Relaxed structures: FeSi

Films of FeSi with (001) faces were cut to different thicknesses. Each has the bulk's composition, and bare surfaces. The in-plane lattice was held at the bulk's, and all atoms relaxed.

The (001) surface of FeSi (P213), 4.5 Å film, relaxed in PBE (VASP) (doubtful):
8
Lattice="4.4478 0 0 0 4.4478 0 0 0 16.2455" pbc="T T F"
Si 1.523 1.111 6.701
Si 2.925 3.335 6.702
Fe 3.737 1.112 7.296
Fe 0.711 3.336 7.297
Fe 1.513 1.112 8.95
Fe 2.935 3.336 8.949
Si 3.746 1.112 9.545
Si 0.701 3.337 9.544

The (001) surface of FeSi (P213), 6.7 Å film, relaxed in PBE (VASP) (doubtful):
12
Lattice="4.4478 0 0 0 4.4478 0 0 0 18.4775" pbc="T T F"
Si 1.505 0.62 6.649
Fe 0.669 2.851 6.679
Si 2.903 2.925 7.297
Fe 3.788 0.644 7.525
Fe 1.63 1.621 8.781
Si 0.679 3.774 8.831
Si 3.768 1.55 9.647
Fe 2.818 3.845 9.696
Fe 0.66 2.868 10.953
Si 1.544 0.701 11.18
Fe 3.779 0.627 11.799
Si 2.943 2.844 11.829

The (001) surface of FeSi (P213), 8.9 Å film, relaxed in PBE (VASP) (doubtful):
16
Lattice="4.4478 0 0 0 4.4478 0 0 0 20.7094" pbc="T T F"
Si 1.506 0.599 6.654
Fe 0.673 2.83 6.679
Si 2.906 2.918 7.295
Fe 3.781 0.627 7.536
Fe 1.63 1.608 8.784
Si 0.7 3.761 8.824
Si 3.758 1.53 9.645
Fe 2.837 3.834 9.746
Fe 0.613 2.837 10.964
Si 1.534 0.694 11.065
Fe 3.853 0.616 11.926
Si 2.924 2.911 11.885
Fe 1.557 1.597 13.173
Si 0.682 3.754 13.415
Fe 2.896 3.841 14.031
Si 3.73 1.625 14.055

The (001) surface of FeSi (P213), 11.2 Å film, relaxed in PBE (VASP) (doubtful):
20
Lattice="4.4478 0 0 0 4.4478 0 0 0 22.9414" pbc="T T F"
Si 1.505 0.609 6.657
Fe 0.678 2.838 6.679
Si 2.91 2.929 7.301
Fe 3.778 0.637 7.539
Fe 1.626 1.617 8.791
Si 0.703 3.77 8.822
Si 3.756 1.531 9.645
Fe 2.834 3.847 9.757
Fe 0.612 2.846 10.966
Si 1.517 0.707 11.066
Si 2.931 2.93 11.876
Fe 3.835 0.623 11.976
Fe 1.614 1.623 13.185
Si 0.691 3.755 13.296
Si 3.745 1.546 14.12
Fe 2.821 3.841 14.15
Fe 0.669 2.861 15.403
Si 1.538 0.705 15.64
Fe 3.77 0.614 16.262
Si 2.943 2.833 16.284
